Relaxed structures: K2SbBr5

Films of K2SbBr5 were cut with (001) or (100) faces. Each has the bulk's composition, and bare surfaces. Indices refer to the conventional cell of the ordered crystal (C2). The in-plane lattice was held at the bulk's, and all atoms relaxed.

K2SbBr5 (C2), relaxed in PBEsol:
{"group": "C2", "cell": {"a": 13.96, "b": 6.042, "c": 9.272, "beta": 122.08}, "sites": [["Br", "2a", 0, 0.4397, 0], ["Br", "4c", 0.0485, 0.9978, 0.3301], ["Br", "4c", 0.23, 0.9992, 0.1225], ["K", "4c", 0.2067, 0.9978, 0.7434], ["Sb", "2a", 0, 0.0039, 0]]}

The (001) surface of K2SbBr5 (C2), 15.7 Å film, relaxed in PBEsol:
16
Lattice="6.0418 0 0 -3.0209 6.9802 0 0 0 26.0397" pbc="T T F"
Br -0.01 3.912 6.502
K -0.022 0.775 7.218
Br 3.008 0.499 8.092
Sb 0.02 4.846 9.053
Br 2.659 4.863 9.066
Br -0.007 2.272 10.092
K 3.006 2.042 11.144
Br 0.007 5.832 11.669
Br 3.027 1.947 14.37
K -0.015 5.737 14.896
Br 3.014 5.507 15.947
Br -0.362 2.916 16.974
Sb 3.041 2.933 16.986
Br 3.008 0.3 17.948
K 6.02 0.024 18.821
Br 3.011 3.867 19.537

The (001) surface of K2SbBr5 (C2), 15.7 Å film, relaxed in r2SCAN:
16
Lattice="6.227 0 0 -3.1135 7.0189 0 0 0 26.0397" pbc="T T F"
Br 0.024 3.902 6.493
K -0.012 0.745 7.233
Br 3.112 0.495 8.044
Sb 0.033 4.863 9.048
Br 2.642 4.887 9.076
Br 0.003 2.284 10.124
K 3.106 2.058 11.108
Br 0.017 5.871 11.677
Br 3.131 1.951 14.362
K -0.008 5.764 14.932
Br 3.116 5.538 15.916
Br -0.471 2.935 16.964
Sb 3.147 2.959 16.991
Br 3.112 0.309 17.995
K -0.012 0.058 18.807
Br 3.138 3.92 19.546

The (100) surface of K2SbBr5 (C2), 11.8 Å film, relaxed in PBEsol:
16
Lattice="6.0418 0 0 0 9.271 0 0 0 24.3582" pbc="T T F"
Br 2.762 6.761 7.217
K 1.396 0.3 8.377
Br 3.532 2.841 8.736
Br 5.75 6.048 9.287
Sb 3.24 5.556 9.575
Br 2.669 8.018 10.779
K 3.714 1.641 11.825
Br 0.701 2.546 12
Br 3.722 4.875 12.358
K 0.693 5.779 12.534
Br 5.69 8.674 13.579
Sb 0.219 1.864 14.783
Br 2.729 1.373 15.071
Br 0.511 4.579 15.622
K 4.417 7.12 15.981
Br 5.783 0.659 17.141
